Relaxed structures: MgCdPb2O4

Shear strain was applied to MgCdPb2O4 between [001] and [010]. The strain is the decrease of the right angle between them, in hundredths of a radian. Indices refer to the conventional cell of the ordered crystal (Pm). Only the atoms relaxed in the strained cells.

MgCdPb2O4 (Pm), relaxed in PBE (VASP):
{"group": "Pm", "cell": {"a": 5.388, "b": 3.564, "c": 8.309, "beta": 99.5}, "sites": [["Cd", "1b", 0.1835, 0.5, 0.9631], ["Mg", "1a", 0.6579, 0, 0.7714], ["O", "1a", 0.0225, 0, 0.8247], ["O", "1a", 0.4751, 0, 0.5354], ["O", "1b", 0.3447, 0.5, 0.2222], ["O", "1b", 0.5078, 0.5, 0.8113], ["Pb", "1a", 0.5999, 0, 0.2924], ["Pb", "1b", 0.2086, 0.5, 0.5796]]}

MgCdPb2O4 (Pm), +1.8% shear strain between [001] and [010], relaxed in PBE (VASP):
8
Lattice="0.8896 0.008 5.3141 0.0321 3.5639 0 -7.4199 -0.0668 5.3147" pbc="T T T"
Mg -1.563 3.533 1.818
O -1.115 1.747 2.616
O -3.394 -0.026 2.79
Pb -2.773 1.739 4.206
Cd 0.436 1.776 4.339
O -0.587 0.004 5.195
Pb -4.634 -0.016 7.44
O -4.976 1.767 8.796

MgCdPb2O4 (Pm), +3.6% shear strain between [001] and [010], relaxed in PBE (VASP):
8
Lattice="0.8896 0.016 5.3141 0.0642 3.5639 0 -7.4199 -0.1335 5.3147" pbc="T T T"
Mg -1.531 3.503 1.819
O -1.097 1.713 2.616
O -3.393 -0.052 2.791
Pb -2.756 1.698 4.207
Cd 0.452 1.771 4.339
O -0.587 0.008 5.196
Pb -4.633 -0.035 7.439
O -4.963 1.748 8.793

MgCdPb2O4 (Pm), +5.4% shear strain between [001] and [010], relaxed in PBE (VASP):
8
Lattice="0.8896 0.024 5.3141 0.0962 3.5639 0 -7.4199 -0.2003 5.3147" pbc="T T T"
Mg -1.498 3.474 1.82
O -1.08 1.679 2.617
O -3.392 -0.078 2.792
Pb -2.739 1.657 4.209
Cd 0.468 1.765 4.339
O -0.587 0.012 5.198
Pb -4.632 -0.053 7.436
O -4.953 1.731 8.789
